Relaxed structures: Ca4AlBi

In Ca4AlBi, every Al atom was replaced by Zn, In or Sn. Each began in the structure of Ca4AlBi, and the atoms and the lattice relaxed within its symmetry.

Ca4ZnBi (P4mm), relaxed in PBE (VASP):
{"group": "P4mm", "cell": {"a": 4.794, "c": 8.574}, "sites": [["Bi", "1a", 0, 0, 0.7359], ["Ca", "1a", 0, 0, 0.3604], ["Ca", "1b", 0.5, 0.5, 0.6342], ["Ca", "2c", 0, 0.5, 0.0081], ["Zn", "1b", 0.5, 0.5, 0.2533]]}

Ca4SnBi (P4mm), relaxed in PBE (VASP):
{"group": "P4mm", "cell": {"a": 4.904, "c": 8.418}, "sites": [["Bi", "1a", 0, 0, 0.7403], ["Ca", "1a", 0, 0, 0.3537], ["Ca", "1b", 0.5, 0.5, 0.6353], ["Ca", "2c", 0, 0.5, 0.0074], ["Sn", "1b", 0.5, 0.5, 0.2559]]}

Ca4SnBi (P4mm), held on the lattice of Ca4AlBi, relaxed in r2SCAN (VASP):
{"group": "P4mm", "cell": {"a": 4.838, "c": 8.498}, "sites": [["Bi", "1a", 0, 0, 0.7407], ["Ca", "1a", 0, 0, 0.3552], ["Ca", "1b", 0.5, 0.5, 0.6338], ["Ca", "2c", 0, 0.5, 0.0072], ["Sn", "1b", 0.5, 0.5, 0.256]]}

Ca4SnBi (P4mm), held on the lattice of Ca4AlBi, relaxed in PBE (VASP):
{"group": "P4mm", "cell": {"a": 4.846, "c": 8.512}, "sites": [["Bi", "1a", 0, 0, 0.7394], ["Ca", "1a", 0, 0, 0.3538], ["Ca", "1b", 0.5, 0.5, 0.6348], ["Ca", "2c", 0, 0.5, 0.0075], ["Sn", "1b", 0.5, 0.5, 0.257]]}
